Computed properties of V2TiC3 (P-3m1)

This crystal was derived from Ta2TiC3 (P-3m1; itself made from TaC by substitution) by replacing Ta by V.

How was it computed?
Structure relaxed by PBE in the program GPAW. Relaxed separately: the machine-learned potential PET-MAD-S 1.6.

Computing times, on virtual CPUs of a shared server
Method | k-points | One run
PBE (GPAW) | 13×13×5 | 1.9 min on 2 CPUs
PET-MAD-S 1.6 | n/a | under 1 s on 1 CPU
One run is the wall time to compute the 6-atom cell from scratch, at fixed geometry with those k-points, plus any analysis of its bands, orbitals and charges, which differs between methods.

The density of states is a broadened average over interpolated bands, and can be 20% or more from the value at the Fermi level itself. The formation energy's elemental references include diamond-cubic C.

What does the calculation predict?
Formation energy (eV/atom): PBE gives −0.609, PET-MAD-S 1.6 gives −0.749
Volume per atom (Å³): PBE gives 9.40, PET-MAD-S 1.6 gives 9.34
Bulk modulus (GPa): PET-MAD-S 1.6 gives 233
Density of states at E_F (states/eV per atom): PBE gives 0.45

It has no band gap in PBE, and the states at the Fermi level are mainly V d.

What is known of its stability?
At 0 K, PET-MAD-S 1.6 finds no imaginary vibration in a supercell of 24 atoms.

Where are the atoms?
The crystal is trigonal (P-3m1). Its primitive cell in extended XYZ format, in Å:
6
Lattice="2.9861 0 0 -1.4931 2.5861 0 0 0 7.3068" pbc="T T T"
C 0 1.724 6.037
C 0 0 3.653
C 1.493 0.862 1.27
Ti 0 0 0
V 1.493 0.862 4.824
V 0 1.724 2.483